Relaxed structures: InAl2Sb3

One point defect at a time was put into InAl2Sb3: Al vacancy (site 2 of 2); In-on-Sb antisite (next to 3 Al and 1 In); In-on-Sb antisite (next to 1 Al and 3 In). The perfect cell has 24 atoms. Its lattice was held, and the atoms relaxed.

A neutral Al vacancy (site 2 of 2) in InAl2Sb3 (P3m1), 24-atom cell, relaxed in PBEsol (VASP):
{"group": "P3m1", "cell": {"a": 8.891, "c": 10.87}, "sites": [["Al", "1c", "2/3", "1/3", 0.0052], ["Al", "3d", 0.161, 0.3221, 0.013], ["Al", "3d", 0.5031, 0.0061, 0.3333], ["In", "1b", "1/3", "2/3", 0.6689], ["In", "3d", 0.3316, 0.1658, 0.6517], ["Sb", "1a", 0, 0, 0.1185], ["Sb", "1b", "1/3", "2/3", 0.4066], ["Sb", "1c", "2/3", "1/3", 0.7557], ["Sb", "3d", 0.0014, 0.5007, 0.0839], ["Sb", "3d", 0.1632, 0.3264, 0.764], ["Sb", "3d", 0.3054, 0.1527, 0.3928]]}

A neutral In-on-Sb antisite (next to 3 Al and 1 In) in InAl2Sb3 (P3m1), 24-atom cell, relaxed in PBEsol (VASP):
{"group": "P3m1", "cell": {"a": 8.891, "c": 10.87}, "sites": [["Al", "1b", "1/3", "2/3", 0.9982], ["Al", "1c", "2/3", "1/3", 0.3305], ["Al", "3d", 0.1686, 0.3372, 0.3264], ["Al", "3d", 0.3344, 0.1672, 0.0079], ["In", "1a", 0, 0, 0.4035], ["In", "1a", 0, 0, 0.6547], ["In", "3d", 0.5023, 0.0046, 0.6678], ["Sb", "1b", "1/3", "2/3", 0.7555], ["Sb", "1c", "2/3", "1/3", 0.086], ["Sb", "3d", 0.1683, 0.3366, 0.0816], ["Sb", "3d", 0.3286, 0.1643, 0.7642], ["Sb", "3d", 0.5007, 0.0013, 0.4091]]}

A neutral In-on-Sb antisite (next to 1 Al and 3 In) in InAl2Sb3 (P3m1), 24-atom cell, relaxed in PBEsol (VASP):
{"group": "P3m1", "cell": {"a": 8.891, "c": 10.87}, "sites": [["Al", "1b", "1/3", "2/3", 0.0198], ["Al", "1c", "2/3", "1/3", 0.3251], ["Al", "3d", 0.1642, 0.3284, 0.3301], ["Al", "3d", 0.3339, 0.167, 0.0036], ["In", "1a", 0, 0, 0.673], ["In", "1b", "1/3", "2/3", 0.7808], ["In", "3d", 0.0133, 0.5067, 0.6579], ["Sb", "1a", 0, 0, 0.4147], ["Sb", "1c", "2/3", "1/3", 0.0803], ["Sb", "3d", 0.1645, 0.3289, 0.085], ["Sb", "3d", 0.3396, 0.1698, 0.7582], ["Sb", "3d", 0.5003, 0.0005, 0.4006]]}
